Relaxed structures: ScTiPd2

One point defect at a time was put into ScTiPd2: Sc vacancy; Ti-on-Sc antisite; Sc-on-Pd antisite. The perfect cell has 32 atoms. Its lattice was held, and the atoms relaxed.

ScTiPd2 (P4/mmm), relaxed in r2SCAN:
{"group": "P4/mmm", "cell": {"a": 3.177, "c": 6.689}, "sites": [["Pd", "2h", 0.5, 0.5, 0.2774], ["Sc", "1a", 0, 0, 0], ["Ti", "1b", 0, 0, 0.5]]}

ScTiPd2 (P4/mmm), relaxed in PBEsol:
{"group": "P4/mmm", "cell": {"a": 3.157, "c": 6.588}, "sites": [["Pd", "2h", 0.5, 0.5, 0.2725], ["Sc", "1a", 0, 0, 0], ["Ti", "1b", 0, 0, 0.5]]}

A neutral Sc vacancy in ScTiPd2 (P4/mmm), 32-atom cell, relaxed in r2SCAN:
{"group": "I4/mmm", "cell": {"a": 8.987, "c": 13.378}, "sites": [["Pd", "16n", 0, 0.2437, 0.3727], ["Pd", "16n", 0, 0.2652, 0.148], ["Sc", "2b", 0, 0, 0.5], ["Sc", "4c", 0, 0.5, 0], ["Sc", "8h", 0.226, 0.226, 0], ["Ti", "4d", 0, 0.5, 0.25], ["Ti", "4e", 0, 0, 0.2448], ["Ti", "8f", 0.25, 0.25, 0.25]]}

A neutral Sc vacancy in ScTiPd2 (P4/mmm), 32-atom cell, relaxed in PBEsol:
{"group": "I4/mmm", "cell": {"a": 8.929, "c": 13.177}, "sites": [["Pd", "16n", 0, 0.2442, 0.374], ["Pd", "16n", 0, 0.2637, 0.1469], ["Sc", "2b", 0, 0, 0.5], ["Sc", "4c", 0, 0.5, 0], ["Sc", "8h", 0.2263, 0.2263, 0], ["Ti", "4d", 0, 0.5, 0.25], ["Ti", "4e", 0, 0, 0.2457], ["Ti", "8f", 0.25, 0.25, 0.25]]}

A neutral Ti-on-Sc antisite in ScTiPd2 (P4/mmm), 32-atom cell, relaxed in r2SCAN:
{"group": "I4/mmm", "cell": {"a": 8.987, "c": 13.378}, "sites": [["Pd", "16n", 0, 0.2393, 0.1319], ["Pd", "16n", 0, 0.2533, 0.358], ["Sc", "2b", 0, 0, 0.5], ["Sc", "4c", 0, 0.5, 0], ["Sc", "8h", 0.2495, 0.2495, 0.5], ["Ti", "2a", 0, 0, 0], ["Ti", "4d", 0, 0.5, 0.25], ["Ti", "4e", 0, 0, 0.2521], ["Ti", "8f", 0.25, 0.25, 0.25]]}

A neutral Ti-on-Sc antisite in ScTiPd2 (P4/mmm), 32-atom cell, relaxed in PBEsol:
{"group": "I4/mmm", "cell": {"a": 8.929, "c": 13.177}, "sites": [["Pd", "16n", 0, 0.2399, 0.1312], ["Pd", "16n", 0, 0.2536, 0.3613], ["Sc", "2b", 0, 0, 0.5], ["Sc", "4c", 0, 0.5, 0], ["Sc", "8h", 0.2495, 0.2495, 0.5], ["Ti", "2a", 0, 0, 0], ["Ti", "4d", 0, 0.5, 0.25], ["Ti", "4e", 0, 0, 0.2525], ["Ti", "8f", 0.25, 0.25, 0.25]]}

A neutral Sc-on-Pd antisite in ScTiPd2 (P4/mmm), 32-atom cell, relaxed in r2SCAN:
{"group": "I4mm", "cell": {"a": 8.987, "c": 13.378}, "sites": [["Pd", "2a", 0, 0, 0.3588], ["Pd", "2a", 0, 0, 0.6415], ["Pd", "2a", 0, 0, 0.8842], ["Pd", "4b", 0, 0.5, 0.108], ["Pd", "4b", 0, 0.5, 0.3913], ["Pd", "8c", 0.2412, 0.2412, 0.113], ["Pd", "8c", 0.246, 0.246, 0.8881], ["Sc", "2a", 0, 0, 0.1147], ["Sc", "8d", 0, 0.2526, 0.7493], ["Sc", "8d", 0, 0.2603, 0.2533], ["Ti", "8d", 0, 0.2308, 0.5015], ["Ti", "8d", 0, 0.2593, 0.9954]]}

A neutral Sc-on-Pd antisite in ScTiPd2 (P4/mmm), 32-atom cell, relaxed in PBEsol:
{"group": "I4mm", "cell": {"a": 8.929, "c": 13.177}, "sites": [["Pd", "2a", 0, 0, 0.3602], ["Pd", "2a", 0, 0, 0.637], ["Pd", "2a", 0, 0, 0.8828], ["Pd", "4b", 0, 0.5, 0.1094], ["Pd", "4b", 0, 0.5, 0.3899], ["Pd", "8c", 0.2451, 0.2451, 0.1154], ["Pd", "8c", 0.2457, 0.2457, 0.8866], ["Sc", "2a", 0, 0, 0.114], ["Sc", "8d", 0, 0.2526, 0.7496], ["Sc", "8d", 0, 0.2598, 0.2529], ["Ti", "8d", 0, 0.2315, 0.5003], ["Ti", "8d", 0, 0.2578, 0.997]]}
